Relaxed structures: TiCo3

In TiCo3, a fraction x of the Ti atoms was replaced by Ta. Every composition used one cell of 12 atoms with 3 of these sites, and the atoms and the lattice relaxed.

TiCo3 (R-3m), spin-polarized, relaxed in r2SCAN (doubtful):
{"group": "R-3m", "cell": {"a": 5.072, "c": 6.211}, "sites": [["Co", "9e", 0, 0.5, 0], ["Ti", "3a", 0, 0, 0]]}

TiCo3 (started in R-3m), spin-polarized, relaxed in PBEsol:
{"group": "Pm-3m", "cell": {"a": 3.527}, "sites": [["Co", "3c", 0, 0.5, 0.5], ["Ti", "1a", 0, 0, 0]]}

TiCo3 (R-3m), spin-polarized, relaxed in r2SCAN+rVV10 (doubtful):
{"group": "R-3m", "cell": {"a": 5.056, "c": 6.191}, "sites": [["Co", "9e", 0, 0.5, 0], ["Ti", "3a", 0, 0, 0]]}

TaTi2Co9 (P-3m1), relaxed in PBEsol:
{"group": "P-3m1", "cell": {"a": 5.02, "c": 6.144}, "sites": [["Co", "3e", 0, 0.5, 0], ["Co", "6i", 0.168, 0.336, 0.6637], ["Ta", "1a", 0, 0, 0], ["Ti", "2d", "1/3", "2/3", 0.3304]]}

TaTi2Co9 (P-3m1), relaxed in r2SCAN+rVV10:
{"group": "P-3m1", "cell": {"a": 5.022, "c": 6.15}, "sites": [["Co", "3e", 0, 0.5, 0], ["Co", "6i", 0.1679, 0.3359, 0.6639], ["Ta", "1a", 0, 0, 0], ["Ti", "2d", "1/3", "2/3", 0.3304]]}

TaTi2Co9 (P-3m1), relaxed in HSE06:
{"group": "P-3m1", "cell": {"a": 5.018, "c": 6.141}, "sites": [["Co", "3e", 0, 0.5, 0], ["Co", "6i", 0.1679, 0.3359, 0.664], ["Ta", "1a", 0, 0, 0], ["Ti", "2d", "1/3", "2/3", 0.3313]]}

Ta2TiCo9 (P-3m1), relaxed in r2SCAN:
{"group": "P-3m1", "cell": {"a": 5.065, "c": 6.202}, "sites": [["Co", "3f", 0, 0.5, 0.5], ["Co", "6i", 0.1655, 0.331, 0.1694], ["Ta", "2d", "1/3", "2/3", 0.8357], ["Ti", "1b", 0, 0, 0.5]]}

Ta2TiCo9 (P-3m1), relaxed in PBEsol:
{"group": "P-3m1", "cell": {"a": 5.048, "c": 6.182}, "sites": [["Co", "3f", 0, 0.5, 0.5], ["Co", "6i", 0.1654, 0.3308, 0.1696], ["Ta", "2d", "1/3", "2/3", 0.8359], ["Ti", "1b", 0, 0, 0.5]]}

Ta2TiCo9 (P-3m1), relaxed in HSE06:
{"group": "P-3m1", "cell": {"a": 5.047, "c": 6.18}, "sites": [["Co", "3f", 0, 0.5, 0.5], ["Co", "6i", 0.1655, 0.3311, 0.1692], ["Ta", "2d", "1/3", "2/3", 0.8349], ["Ti", "1b", 0, 0, 0.5]]}
